Tetragonal Cr4BC from first principles

This crystal was modelled from Cr2B (I4/mcm) by making a 1 + 1 superlattice of B and C (001) planes.

r2SCAN: meta-GGA DFT (our DFT code), gave the structure
HSE06: hybrid DFT (our DFT code), relaxed for itself
PBEsol: plane-wave DFT (our DFT code), relaxed for itself
SevenNet-0: machine-learned potential, relaxed for itself

Computing times, on virtual CPUs of a shared AMD EPYC server
Method | k-points | One run
r2SCAN (our DFT code) | 8×7×7 | 57 s on 1 CPU
r2SCAN (VASP) | 8×7×7 | not given
PBEsol (our DFT code) | 8×7×7 | 29 s on 1 CPU
mBEEF (VASP) | 8×7×7 | not given
r2SCAN+rVV10 (our DFT code) | 8×7×7 | 38 s on 1 CPU
HSE06 (our DFT code) | 8×7×7 | 44 s on 8 CPUs
HSE12 (our DFT code) | 8×7×7 | 61 s on 8 CPUs
SevenNet-0 | n/a | under 1 s on 1 CPU
One run is the wall time to compute the 12-atom cell from scratch, at fixed geometry with those k-points, plus any analysis of its bands, orbitals and charges, which differs between methods.

The properties listed below are for a state with no moment on Cr. The formation energy's elemental references include diamond-cubic C. HSE06 tends to make a metal's bands too wide and its moments too large, so a GGA is often nearer to measurement. The density of states is a broadened average over interpolated bands, and can be 20% or more from the value at the Fermi level itself.

Tetragonal, P4/nbm (No. 125, origin choice 1), with a = 5.033 Å, c = 4.263 Å
C 2b (0, 0, 1/2)
B 2a (0, 0, 0)
Cr 8m (0.332, 0.168, 0.255)

At 0 K, PBEsol finds it unstable, with imaginary vibration at the zone centre (down to 233i cm⁻¹).

Property | Method and value
Formation energy (eV/atom) | r2SCAN gives −0.015, HSE06 gives 0.529, PBEsol gives −0.237, SevenNet-0 gives −0.306
Volume per atom (Å³) | r2SCAN gives 9.00, HSE06 gives 8.80, PBEsol gives 8.88, SevenNet-0 gives 9.08
Bulk modulus (GPa) | PBEsol gives 335, SevenNet-0 gives 314
Density of states within 0.4 eV of E_F (states/eV per atom) | r2SCAN gives 0.77, HSE06 gives 0.51, PBEsol gives 0.84
Shear modulus (GPa) | PBEsol gives 188, SevenNet-0 gives 106
Debye temperature from elasticity (K) | PBEsol gives 817, SevenNet-0 gives 622

It has no band gap in r2SCAN, and the states at the Fermi level are mainly Cr d. It has none in HSE06 or HSE12 either.